Relaxed structures: LiAlGe

In LiAlGe, every Al atom was replaced by Ga, In or Tl. Each began in the structure of LiAlGe, and the atoms and the lattice relaxed within its symmetry.

LiAlGe (F-43m), relaxed in SCAN (GPAW):
{"group": "F-43m", "cell": {"a": 5.976}, "sites": [["Al", "4a", 0, 0, 0], ["Ge", "4c", 0.25, 0.25, 0.25], ["Li", "4b", 0, 0, 0.5]]}

LiAlGe (F-43m), relaxed in vdW-DF-cx (SIESTA):
{"group": "F-43m", "cell": {"a": 6.029}, "sites": [["Al", "4a", 0, 0, 0], ["Ge", "4c", 0.25, 0.25, 0.25], ["Li", "4b", 0, 0, 0.5]]}

LiGaGe (F-43m), relaxed in PBEsol (VASP):
{"group": "F-43m", "cell": {"a": 5.938}, "sites": [["Ga", "4a", 0, 0, 0], ["Ge", "4c", 0.25, 0.25, 0.25], ["Li", "4b", 0, 0, 0.5]]}

LiGaGe (F-43m), relaxed in LDA (GPAW):
{"group": "F-43m", "cell": {"a": 5.894}, "sites": [["Ga", "4a", 0, 0, 0], ["Ge", "4c", 0.25, 0.25, 0.25], ["Li", "4b", 0, 0, 0.5]]}

LiGaGe (F-43m), relaxed in SCAN (GPAW):
{"group": "F-43m", "cell": {"a": 5.963}, "sites": [["Ga", "4a", 0, 0, 0], ["Ge", "4c", 0.25, 0.25, 0.25], ["Li", "4b", 0, 0, 0.5]]}

LiGaGe (F-43m), relaxed in vdW-DF-cx (SIESTA):
{"group": "F-43m", "cell": {"a": 6.035}, "sites": [["Ga", "4a", 0, 0, 0], ["Ge", "4c", 0.25, 0.25, 0.25], ["Li", "4b", 0, 0, 0.5]]}

LiInGe (F-43m), relaxed in SCAN (GPAW):
{"group": "F-43m", "cell": {"a": 6.298}, "sites": [["Ge", "4c", 0.25, 0.25, 0.25], ["In", "4a", 0, 0, 0], ["Li", "4b", 0, 0, 0.5]]}

LiInGe (F-43m), relaxed in vdW-DF-cx (SIESTA):
{"group": "F-43m", "cell": {"a": 6.365}, "sites": [["Ge", "4c", 0.25, 0.25, 0.25], ["In", "4a", 0, 0, 0], ["Li", "4b", 0, 0, 0.5]]}

LiTlGe (F-43m), relaxed in LDA (GPAW):
{"group": "F-43m", "cell": {"a": 6.336}, "sites": [["Ge", "4c", 0.25, 0.25, 0.25], ["Li", "4b", 0, 0, 0.5], ["Tl", "4a", 0, 0, 0]]}

LiTlGe (F-43m), relaxed in SCAN (GPAW):
{"group": "F-43m", "cell": {"a": 6.391}, "sites": [["Ge", "4c", 0.25, 0.25, 0.25], ["Li", "4b", 0, 0, 0.5], ["Tl", "4a", 0, 0, 0]]}

LiTlGe (F-43m), relaxed in vdW-DF-cx (SIESTA):
{"group": "F-43m", "cell": {"a": 6.508}, "sites": [["Ge", "4c", 0.25, 0.25, 0.25], ["Li", "4b", 0, 0, 0.5], ["Tl", "4a", 0, 0, 0]]}

LiGaGe (F-43m), held on the lattice of LiAlGe, relaxed in PBEsol (VASP):
{"group": "F-43m", "cell": {"a": 5.956}, "sites": [["Ga", "4a", 0, 0, 0], ["Ge", "4c", 0.25, 0.25, 0.25], ["Li", "4b", 0, 0, 0.5]]}

LiGaGe (F-43m), held on the lattice of LiAlGe, relaxed in LDA (GPAW):
{"group": "F-43m", "cell": {"a": 5.912}, "sites": [["Ga", "4a", 0, 0, 0], ["Ge", "4c", 0.25, 0.25, 0.25], ["Li", "4b", 0, 0, 0.5]]}

LiGaGe (F-43m), held on the lattice of LiAlGe, relaxed in SCAN (GPAW):
{"group": "F-43m", "cell": {"a": 5.976}, "sites": [["Ga", "4a", 0, 0, 0], ["Ge", "4c", 0.25, 0.25, 0.25], ["Li", "4b", 0, 0, 0.5]]}

LiGaGe (F-43m), held on the lattice of LiAlGe, relaxed in vdW-DF-cx (SIESTA):
{"group": "F-43m", "cell": {"a": 6.029}, "sites": [["Ga", "4a", 0, 0, 0], ["Ge", "4c", 0.25, 0.25, 0.25], ["Li", "4b", 0, 0, 0.5]]}
